Crystal record: KLiIn2Se4 (I-4)

This crystal was derived from NaLiGa2Se4 (I-4) by replacing Ga by In, then replacing Na by K.

Method
The geometry is from r2SCAN (our DFT code, 500 eV cutoff) under symmetry constraints. Single-point runs followed with the hybrid HSE06 (our DFT code). Values from PBEsol (our DFT code) follow a separate relaxation.

Computing times, on virtual CPUs of a shared AMD EPYC server
Method | k-points | One run
r2SCAN (our DFT code) | 5×5×5 | 74 s on 1 CPU
PBEsol (our DFT code) | 5×5×5 | 35 s on 1 CPU
MS2 (GPAW) | 5×5×5 | not given
HSE06 (our DFT code) | 3×3×3 | 69 s on 1 CPU
DD-r2SCANH (our DFT code) | 3×3×3 | 48 s on 2 CPUs
One run is the wall time to compute the 8-atom cell from scratch, at fixed geometry with those k-points, plus any analysis of its bands, orbitals and charges, which differs between methods. One run of DD-r2SCANH (our DFT code) leaves out the run for its permittivity.

The cell's proportions changed by 30% as it relaxed.

Properties
Property | r2SCAN | HSE06 | PBEsol
Band gap (eV) | 1.91 | 2.34 | 1.43
Formation energy (eV/atom) | −1.006 | n/a | −0.791
Volume per atom (Å³) | 29.73 | n/a | 28.97
Mean static permittivity | 9.5 | n/a | 10.2
Bulk modulus (GPa) | n/a | n/a | 21
Harmonic-mean electron mass (m_e) | 0.267 | n/a | 0.227

In r2SCAN the gap is direct; the valence edge is mainly Se p; the conduction edge is mainly In s, Se p and Se s. HLE16 in the program VASP disagrees on the harmonic-mean electron mass, giving 0.471 m_e. The hybrid DD-r2SCANH in our DFT code disagrees on the band gap, giving 2.96 eV.

Stability
At 0 K, r2SCAN finds no imaginary vibration at the zone centre, though the machine-learned potential PET-OMat-S finds a vibration that is very soft or unstable.

Structure
The crystal is tetragonal (I-4). Its primitive cell in fractional coordinates:
a, b, c = 6.944, 6.944, 6.944 Å; α, β, γ = 119.68°, 119.68°, 90.56°
Li 0.25 0.75 0.5
K 0 0 0
In 0.5 0.5 0
In 0.75 0.25 0.5
Se 0.4402 0.8711 0.0128
Se 0.1289 0.1416 0.5691
Se 0.8584 0.4274 0.9872
Se 0.5726 0.5598 0.4309